Relaxed structures: LaPtGa2Al

Films of LaPtGa2Al with (100) faces were cut to different thicknesses. Each has the bulk's composition, and bare surfaces. Indices refer to the conventional cell of the ordered crystal (Imm2). On the tetragonal axes of the simpler crystal in which Ga and Pt aren't told apart, (100) is of the type {100}. The in-plane lattice was held at the bulk's, and all atoms relaxed.

LaPtGa2Al (Imm2), relaxed in PBEsol:
{"group": "Imm2", "cell": {"a": 4.261, "b": 4.33, "c": 10.638}, "sites": [["Al", "2b", 0, 0.5, 0.2597], ["Ga", "2a", 0, 0, 0.4109], ["Ga", "2b", 0, 0.5, 0.7615], ["La", "2a", 0, 0, 0.0014], ["Pt", "2a", 0, 0, 0.6431]]}

The (100) surface of LaPtGa2Al (Imm2), 4.3 Å film, relaxed in r2SCAN:
10
Lattice="4.3621 0 0 0 10.7081 0 0 0 15.1304" pbc="T T F"
Al 0 8.294 6.198
Ga 2.181 9.746 6.281
Ga 0 2.726 6.645
La 2.181 5.336 6.74
Pt 2.181 1.49 6.958
Pt 0 6.844 8.172
La 0 10.69 8.391
Ga 2.181 8.08 8.486
Ga 0 4.392 8.849
Al 2.181 2.939 8.933

The (100) surface of LaPtGa2Al (Imm2), 4.3 Å film, relaxed in PBEsol:
10
Lattice="4.3314 0 0 0 10.6358 0 0 0 15.1304" pbc="T T F"
Al 0 8.193 6.2
Ga 2.166 9.678 6.258
Ga 0 2.742 6.639
La 2.166 5.309 6.797
Pt 2.166 1.483 6.912
Pt 0 6.801 8.218
La 0 10.627 8.333
Ga 2.166 8.059 8.491
Al 2.166 2.875 8.93
Ga 0 4.36 8.872

The (100) surface of LaPtGa2Al (Imm2), 8.5 Å film, relaxed in r2SCAN:
20
Lattice="4.3621 0 0 0 10.7081 0 0 0 19.3912" pbc="T T F"
Ga 0 2.792 6.434
Al 0 8.225 6.384
Ga 2.181 9.683 6.372
Pt 2.181 1.535 6.683
La 2.181 5.346 6.664
Pt 0 6.853 8.447
La 0 0.104 8.511
Ga 2.181 8.168 8.609
Ga 0 4.346 8.676
Al 2.181 2.777 8.779
Al 0 8.131 10.612
Ga 2.181 9.7 10.715
Ga 0 2.814 10.782
Pt 2.181 1.499 10.944
La 2.181 5.458 10.88
Pt 0 6.889 12.708
La 0 10.7 12.727
Al 2.181 2.871 13.007
Ga 0 4.329 13.019
Ga 2.181 8.146 12.957

The (100) surface of LaPtGa2Al (Imm2), 8.5 Å film, relaxed in PBEsol:
20
Lattice="4.3314 0 0 0 10.6358 0 0 0 19.3912" pbc="T T F"
Al 0 8.158 6.382
Ga 2.166 9.637 6.37
Ga 0 2.782 6.472
Pt 2.166 1.521 6.705
La 2.166 5.302 6.71
Pt 0 6.794 8.443
La 0 0.108 8.515
Ga 2.166 8.115 8.586
Ga 0 4.313 8.706
Al 2.166 2.763 8.802
Al 0 8.081 10.589
Ga 2.166 9.631 10.685
Ga 0 2.797 10.805
Pt 2.166 1.476 10.948
La 2.166 5.426 10.876
Pt 0 6.839 12.686
La 0 10.62 12.681
Ga 2.166 8.1 12.919
Al 2.166 2.84 13.01
Ga 0 4.319 13.021

The (100) surface of LaPtGa2Al (Imm2), 12.8 Å film, relaxed in r2SCAN:
30
Lattice="4.3621 0 0 0 10.7081 0 0 0 23.652" pbc="T T F"
Ga 2.181 9.661 6.343
Ga 0 2.785 6.352
Al 0 8.214 6.372
Pt 2.181 1.506 6.59
La 2.181 5.368 6.602
Pt 0 6.86 8.442
La 0 0.091 8.508
Ga 0 4.353 8.616
Ga 2.181 8.195 8.607
Al 2.181 2.791 8.651
Al 0 8.086 10.642
Ga 2.181 9.748 10.717
Pt 2.181 1.542 10.808
Ga 0 2.81 10.772
La 2.181 5.412 10.779
Pt 0 6.896 12.844
La 0 0.058 12.873
Ga 0 4.394 12.935
Ga 2.181 8.164 12.88
Al 2.181 2.731 13.01
Ga 0 2.841 15.046
Al 0 8.145 15.001
Ga 2.181 9.707 15.036
La 2.181 5.445 15.144
Pt 2.181 1.506 15.21
La 0 0.014 17.05
Pt 0 6.86 17.062
Al 2.181 2.86 17.28
Ga 0 4.307 17.309
Ga 2.181 8.139 17.3

The (100) surface of LaPtGa2Al (Imm2), 12.8 Å film, relaxed in PBEsol:
30
Lattice="4.3314 0 0 0 10.6358 0 0 0 23.652" pbc="T T F"
Ga 0 2.773 6.406
Al 0 8.138 6.388
Ga 2.166 9.606 6.363
Pt 2.166 1.49 6.622
La 2.166 5.34 6.663
La 0 0.091 8.523
Pt 0 6.806 8.468
Ga 2.166 8.143 8.614
Al 2.166 2.779 8.68
Ga 0 4.324 8.656
Al 0 8.038 10.651
Ga 2.166 9.683 10.713
Pt 2.166 1.521 10.817
Ga 0 2.794 10.795
La 2.166 5.372 10.789
Pt 0 6.839 12.835
La 0 0.054 12.863
Ga 0 4.365 12.939
Ga 2.166 8.112 12.857
Al 2.166 2.72 13.001
Ga 0 2.826 15.038
Al 0 8.097 14.972
Ga 2.166 9.641 14.996
La 2.166 5.408 15.129
Pt 2.166 1.488 15.184
La 0 0.022 16.989
Pt 0 6.808 17.03
Ga 2.166 8.091 17.246
Al 2.166 2.82 17.264
Ga 0 4.288 17.289

The (100) surface of LaPtGa2Al (Imm2), 17.0 Å film, relaxed in r2SCAN:
40
Lattice="4.3621 0 0 0 10.7081 0 0 0 27.9129" pbc="T T F"
Ga 0 2.774 6.329
Ga 2.181 9.641 6.334
Al 0 8.187 6.366
Pt 2.181 1.497 6.586
La 2.181 5.349 6.591
La 0 0.078 8.494
Pt 0 6.86 8.459
Al 2.181 2.802 8.628
Ga 0 4.357 8.613
Ga 2.181 8.18 8.6
Al 0 8.097 10.648
La 2.181 5.401 10.744
Ga 2.181 9.75 10.711
Pt 2.181 1.536 10.76
Ga 0 2.805 10.756
La 0 0.034 12.86
Al 2.181 2.792 12.9
Ga 0 4.419 12.897
Pt 0 6.918 12.85
Ga 2.181 8.18 12.868
Ga 0 2.826 15.045
Al 0 8.146 15.013
Ga 2.181 9.773 15.015
Pt 2.181 1.564 15.063
La 2.181 5.388 15.052
La 0 0.047 17.169
Ga 0 4.396 17.202
Pt 0 6.89 17.153
Ga 2.181 8.159 17.156
Al 2.181 2.743 17.265
Ga 0 2.826 19.313
Al 0 8.156 19.284
Ga 2.181 9.711 19.3
La 2.181 5.432 19.419
Pt 2.181 1.506 19.454
Pt 0 6.851 21.327
La 0 10.704 21.322
Al 2.181 2.833 21.547
Ga 0 4.287 21.579
Ga 2.181 8.128 21.584

The (100) surface of LaPtGa2Al (Imm2), 17.0 Å film, relaxed in PBEsol:
40
Lattice="4.3314 0 0 0 10.6358 0 0 0 27.9129" pbc="T T F"
Ga 0 2.762 6.397
Al 0 8.119 6.395
Ga 2.166 9.594 6.367
Pt 2.166 1.486 6.632
La 2.166 5.327 6.667
La 0 0.077 8.529
Pt 0 6.807 8.493
Ga 2.166 8.131 8.62
Al 2.166 2.789 8.674
Ga 0 4.328 8.663
Al 0 8.045 10.67
Ga 2.166 9.679 10.726
Pt 2.166 1.511 10.786
Ga 0 2.784 10.789
La 2.166 5.368 10.77
La 0 0.027 12.866
Al 2.166 2.775 12.908
Ga 0 4.388 12.909
Pt 0 6.861 12.858
Ga 2.166 8.125 12.874
Ga 0 2.807 15.039
La 2.166 5.345 15.047
Al 0 8.093 15.005
Ga 2.166 9.705 15.004
Pt 2.166 1.544 15.055
La 0 0.05 17.143
Pt 0 6.829 17.127
Ga 2.166 8.102 17.124
Al 2.166 2.727 17.243
Ga 0 4.361 17.187
Al 0 8.107 19.239
Ga 2.166 9.646 19.25
Ga 0 2.813 19.292
Pt 2.166 1.49 19.42
La 2.166 5.395 19.384
La 0 0.009 21.246
Pt 0 6.803 21.281
Al 2.166 2.802 21.518
Ga 0 4.277 21.546
Ga 2.166 8.08 21.516
